Relaxed structures: Mg4ZnO5

A uniaxial stress strained Mg4ZnO5 along [0001]. Positive strain is tensile. Indices refer to the conventional cell of the ordered crystal (R-3m). On the cubic axes of the simpler crystal in which Mg and Zn aren't told apart, [0001] is of the type <111>. The atoms and the rest of the lattice relaxed, so that the only stress is the imposed one.

Mg4ZnO5 (R-3m), -0.5% uniaxial strain along [0001], relaxed in PBEsol (VASP):
{"group": "R-3m", "cell": {"a": 2.991, "c": 36.335}, "sites": [["Mg", "6c", 0, 0, 0.1999], ["Mg", "6c", 0, 0, 0.4003], ["O", "3b", 0, 0, 0.5], ["O", "6c", 0, 0, 0.1002], ["O", "6c", 0, 0, 0.2989], ["Zn", "3a", 0, 0, 0]]}

Mg4ZnO5 (R-3m), -1% uniaxial strain along [0001], relaxed in PBEsol (VASP):
{"group": "R-3m", "cell": {"a": 2.994, "c": 36.152}, "sites": [["Mg", "6c", 0, 0, 0.1999], ["Mg", "6c", 0, 0, 0.4002], ["O", "3b", 0, 0, 0.5], ["O", "6c", 0, 0, 0.1002], ["O", "6c", 0, 0, 0.2989], ["Zn", "3a", 0, 0, 0]]}

Mg4ZnO5 (R-3m), -1.5% uniaxial strain along [0001], relaxed in PBEsol (VASP):
{"group": "R-3m", "cell": {"a": 2.997, "c": 35.97}, "sites": [["Mg", "6c", 0, 0, 0.1999], ["Mg", "6c", 0, 0, 0.4002], ["O", "3b", 0, 0, 0.5], ["O", "6c", 0, 0, 0.1002], ["O", "6c", 0, 0, 0.2989], ["Zn", "3a", 0, 0, 0]]}

Mg4ZnO5 (R-3m), -1.5% uniaxial strain along [0001], other dimensions held, relaxed in PBEsol (VASP):
{"group": "R-3m", "cell": {"a": 2.988, "c": 35.97}, "sites": [["Mg", "6c", 0, 0, 0.1999], ["Mg", "6c", 0, 0, 0.4002], ["O", "3b", 0, 0, 0.5], ["O", "6c", 0, 0, 0.1002], ["O", "6c", 0, 0, 0.2989], ["Zn", "3a", 0, 0, 0]]}
